CsNaH2I4 (I422)

This crystal was built from CsRbH2Cl4 (I422) by replacing Cl by I, then replacing Rb by Na.

The geometry is from r2SCAN (our DFT code, 500 eV cutoff) under symmetry constraints. Single-point runs followed with the hybrid SOGGA11-X (VASP). Values from PBEsol (our DFT code) and the machine-learned potential PET-MAD-S 1.6 follow a separate relaxation.

Computing times, on virtual CPUs of a shared AMD EPYC server
Method | k-points | One run
r2SCAN (our DFT code) | 5×5×5 | 54 s on 1 CPU
PBEsol (our DFT code) | 5×5×5 | 48 s on 1 CPU
MS2 (GPAW) | 5×5×5 | not given
SOGGA11-X (VASP) | 3×3×3 | not given
HSE06 (Quantum ESPRESSO) | 3×3×3 | not given
HSE06+BSE (VASP) | 4×4×4 | not given
PET-MAD-S 1.6 | n/a | under 1 s on 1 CPU
One run is the wall time to compute the 8-atom cell from scratch, at fixed geometry with those k-points, plus any analysis of its bands, orbitals and charges, which differs between methods. The time of a method with +BSE in its name includes its semilocal bands and screening, but not the run whose gap it borrows.

A machine-learned potential finds that this structure, once disturbed, distorts and gains at least 35 meV per atom. Spin-orbit coupling is left out of the properties listed below, though the crystal holds I. The formation energy's elemental references include the I2 molecule. SOGGA11-X is a global hybrid GGA of the Minnesota family, with many parameters that were fitted to molecules. SOGGA11-X typically makes a semiconductor's gap 1.6 eV too wide.

The crystal is tetragonal, I422 (No. 97), with a = 8.176 Å, c = 9.003 Å. Its sites are H 4d (0, 1/2, 1/4); I 8j (0.335, 0.165, 1/4); Na 2b (0, 0, 1/2); Cs 2a (0, 0, 0).

Property | r2SCAN | PBEsol | PET-MAD-S 1.6 | SOGGA11-X
Band gap (eV) | 3.69 | 3.00 | n/a | 5.44
Formation energy (eV/atom) | −0.880 | −0.835 | −0.875 | n/a
Volume per atom (Å³) | 37.61 | 35.67 | 36.72 | n/a
Harmonic-mean electron mass (m_e) | 0.372 | 0.337 | n/a | n/a
Harmonic-mean hole mass (m_e) | 0.86 | 0.77 | n/a | n/a
Mean electronic permittivity | 3.29 | 3.68 | n/a | n/a
Highest TO phonon at Γ (cm⁻¹) | 746 | 889 | 834 | n/a

In r2SCAN the gap is direct; the valence edge is mainly I p; the conduction edge is mainly Na s. M11-L in the program VASP has no result, as it failed a test of convergence. Excitons were added by the Bethe-Salpeter equation (HSE06+BSE, in VASP), on PBEsol bands moved rigidly to the gap of HSE06. The equation's k-mesh and limited bands can put its refractive index 5% off, or 10% near the absorption edge. HSE06's gap is often 1 to 3 eV too narrow in a wide-gap crystal, and about 1 eV in a thin film, which puts the excitons too low by as much, and an index up to 15% too high. In HSE06+BSE, the mean refractive index at 589 nm is 2.24.

At 0 K, r2SCAN finds it unstable, with imaginary vibration at the zone centre (down to 64i cm⁻¹).